Relaxed structures: Ti3Zn2N

One point defect at a time was put into Ti3Zn2N: Ti vacancy; Zn vacancy; H interstitial. The perfect cell has 24 atoms. Its lattice was held, and the atoms relaxed.

Ti3Zn2N (P4132), relaxed in PBEsol:
{"group": "P4_132", "cell": {"a": 6.76}, "sites": [["N", "4a", 0.125, 0.625, 0.875], ["Ti", "12d", 0.0399, 0.875, 0.7101], ["Zn", "8c", 0.0715, 0.0715, 0.0715]]}

A neutral Ti vacancy in Ti3Zn2N (P4132), 24-atom cell, relaxed in r2SCAN:
23
Lattice="6.8114 0 0 0 6.8114 0 0 0 6.8114" pbc="T T T"
Ti 5.988 4.832 0.252
Zn 0.507 0.481 0.463
Ti 1.451 3.074 0.889
N 4.257 5.981 0.873
Zn 5.597 2.245 1.164
Ti 3.052 0.802 1.574
Ti 3.688 4.374 2.01
Zn 1.195 5.572 2.184
N 2.702 2.616 2.48
Ti 5.463 6.683 2.505
Zn 6.284 3.929 2.887
Ti 4.257 1.975 3.678
Zn 2.917 6.273 3.947
Ti 1.942 3.58 4.195
N 5.812 0.777 4.319
Zn 4.627 4.608 4.633
Ti 0.252 5.998 4.777
Ti 6.572 2.492 5.283
Zn 2.231 1.184 5.632
N 0.851 4.231 5.933
Ti 4.826 0.308 6.077
Zn 3.887 2.93 6.311
Ti 2.526 5.361 6.535

A neutral Ti vacancy in Ti3Zn2N (P4132), 24-atom cell, relaxed in PBEsol:
23
Lattice="6.76 0 0 0 6.76 0 0 0 6.76" pbc="T T T"
Ti 5.936 4.796 0.253
Zn 0.495 0.472 0.454
Ti 1.431 3.051 0.879
N 4.225 5.938 0.868
Zn 5.548 2.221 1.161
Ti 3.028 0.798 1.556
Ti 3.667 4.336 1.998
Zn 1.195 5.524 2.162
N 2.678 2.587 2.463
Ti 5.422 6.626 2.488
Zn 6.245 3.89 2.87
Ti 4.225 1.969 3.659
Zn 2.902 6.231 3.911
Ti 1.931 3.562 4.164
N 5.772 0.773 4.277
Zn 4.602 4.579 4.603
Ti 0.259 5.949 4.741
Ti 6.519 2.474 5.252
Zn 2.205 1.18 5.58
N 0.845 4.198 5.888
Ti 4.783 0.308 6.026
Zn 3.847 2.913 6.269
Ti 2.514 5.323 6.486

A neutral Zn vacancy in Ti3Zn2N (P4132), 24-atom cell, relaxed in r2SCAN:
{"group": "R3", "cell": {"a": 9.633, "c": 11.798}, "sites": [["N", "3a", 0, 0, 0.3694], ["N", "9b", 0.0885, 0.4214, 0.5466], ["Ti", "9b", 0.0083, 0.4192, 0.3765], ["Ti", "9b", 0.0444, 0.1909, 0.4851], ["Ti", "9b", 0.1686, 0.6706, 0.5392], ["Ti", "9b", 0.1869, 0.4684, 0.9294], ["Zn", "3a", 0, 0, 0.6765], ["Zn", "9b", 0.0539, 0.5992, 0.7742], ["Zn", "9b", 0.1163, 0.7355, 0.3098]]}

A neutral Zn vacancy in Ti3Zn2N (P4132), 24-atom cell, relaxed in PBEsol:
{"group": "R3", "cell": {"a": 9.56, "c": 11.709}, "sites": [["N", "3a", 0, 0, 0.3716], ["N", "9b", 0.0872, 0.4201, 0.5455], ["Ti", "9b", 0.0066, 0.4184, 0.3763], ["Ti", "9b", 0.0476, 0.1924, 0.4849], ["Ti", "9b", 0.1679, 0.6692, 0.5399], ["Ti", "9b", 0.1894, 0.4695, 0.9301], ["Zn", "3a", 0, 0, 0.678], ["Zn", "9b", 0.0542, 0.598, 0.7734], ["Zn", "9b", 0.1172, 0.7368, 0.3096]]}

A neutral H interstitial in Ti3Zn2N (P4132), 24-atom cell, relaxed in r2SCAN:
{"group": "R3", "cell": {"a": 9.633, "c": 11.798}, "sites": [["H", "3a", 0, 0, 0.6884], ["N", "3a", 0, 0, 0.1276], ["N", "9b", 0.0833, 0.4163, 0.2952], ["Ti", "9b", 0.0033, 0.4164, 0.1284], ["Ti", "9b", 0.0567, 0.195, 0.2367], ["Ti", "9b", 0.1662, 0.6687, 0.2917], ["Ti", "9b", 0.1931, 0.4694, 0.686], ["Zn", "3a", 0, 0, 0.4284], ["Zn", "3a", 0, 0, 0.8375], ["Zn", "9b", 0.0483, 0.596, 0.5263], ["Zn", "9b", 0.118, 0.7367, 0.0618]]}

A neutral H interstitial in Ti3Zn2N (P4132), 24-atom cell, relaxed in PBEsol:
{"group": "R3", "cell": {"a": 9.56, "c": 11.709}, "sites": [["H", "3a", 0, 0, 0.6878], ["N", "3a", 0, 0, 0.1278], ["N", "9b", 0.0836, 0.4166, 0.295], ["Ti", "9b", 0.0027, 0.4166, 0.1283], ["Ti", "9b", 0.0559, 0.1947, 0.2373], ["Ti", "9b", 0.1655, 0.6683, 0.2918], ["Ti", "9b", 0.193, 0.4701, 0.6856], ["Zn", "3a", 0, 0, 0.4296], ["Zn", "3a", 0, 0, 0.8369], ["Zn", "9b", 0.0475, 0.5947, 0.5259], ["Zn", "9b", 0.1187, 0.7381, 0.0621]]}
